Fe6Co3PdNi2 (Cmmm)

The starting structure is that of CoFe (Pm-3m), with 1/6 of the Co replaced by Pd and 1/3 of the Co replaced by Ni in one ordered arrangement.

Method
PBEsol: plane-wave DFT (our DFT code), gave the structure
SevenNet-l3i5: machine-learned potential, relaxed for itself

Computing times, on virtual CPUs of a shared Intel Xeon (Granite Rapids) server
Method | k-points | One run
PBEsol (our DFT code) | 7×7×10 | 88 s on 16 CPUs
SevenNet-l3i5 | n/a | 1.2 s on 1 CPU
One run is the wall time to compute the 12-atom cell from scratch, at fixed geometry with those k-points, plus any analysis of its bands, orbitals and charges, which differs between methods.

The density of states is a broadened average over interpolated bands, and can be 20% or more from the value at the Fermi level itself. The spins were started parallel, and another order may lie lower.

Properties
Property | Method and value
Formation energy (eV/atom) | PBEsol gives 0.028, SevenNet-l3i5 gives −0.082
Bulk modulus (GPa) | SevenNet-l3i5 gives 205
Density of states within 0.4 eV of E_F (states/eV per atom) | PBEsol gives 1.03

r2SCAN in our DFT code has no result, as it relaxes the crystal to another structure. MS2 in the program VASP has no result, as it relaxes the crystal to another structure.

Stability
At 0 K, SevenNet-l3i5 finds it unstable, with imaginary vibration in a supercell of 24 atoms (down to 79i cm⁻¹). In PBEsol it is unstable against its elements.

Structure
{"space_group": "Cmmm (No. 65)", "abc_angstrom": [5.103, 15.316, 3.448], "angles": [90, 90, 90], "sites": [["Fe", "8p", 0.2428, 0.0878, 0], ["Fe", "4e", 0.25, 0.25, 0], ["Co", "4j", 0, 0.3301, 0.5], ["Co", "2d", 0, 0, 0.5], ["Ni", "4j", 0, 0.1678, 0.5], ["Pd", "2c", 0, 0.5, 0.5]]}